P5Cl2 (R-3m)

P5Cl2 was modelled from P5I2 (R-3m; itself made from Bi3Se4 by substitution) by replacing I by Cl.

Method
PBE+D3(BJ): plane-wave DFT (VASP), gave the structure

Computing times, on virtual CPUs of a shared server
Method | k-points | One run
PBE+D3(BJ) (VASP) | 13×13×13 | 4.2 min on 2 CPUs
One run is the wall time to compute the 7-atom cell from scratch, at fixed geometry with those k-points, plus any analysis of its bands, orbitals and charges, which differs between methods.

A machine-learned potential finds that this structure, once disturbed, distorts and gains at least 285 meV per atom. The density of states is a broadened average over interpolated bands, and can be 20% or more from the value at the Fermi level itself. The formation energy's elemental references include orthorhombic P.

Properties
Formation energy (eV/atom): PBE+D3(BJ) gives 0.078
Volume per atom (Å³): PBE+D3(BJ) gives 17.99
Density of states at E_F (states/eV per atom): PBE+D3(BJ) gives 0.36

It has no band gap in PBE+D3(BJ), and the states at the Fermi level are mainly P p and Cl p.

Stability
In PBE+D3(BJ) it is unstable against its elements.

Structure
The crystal is trigonal (R-3m). Its primitive cell in JSON:
{"lattice_angstrom": [[-3.3115, 0.0, 0.0], [1.6557, -2.8678, 0.0], [1.6557, 0.9559, 13.2592]], "species": ["P", "P", "P", "P", "P", "Cl", "Cl"], "fractional": [[0.7137, 0.8569, 0.5706], [0.2863, 0.1431, 0.4294], [0.0, 0.0, 0.0], [0.1071, 0.5536, 0.6606], [0.8929, 0.4464, 0.3394], [0.4268, 0.7134, 0.1402], [0.5732, 0.2866, 0.8598]]}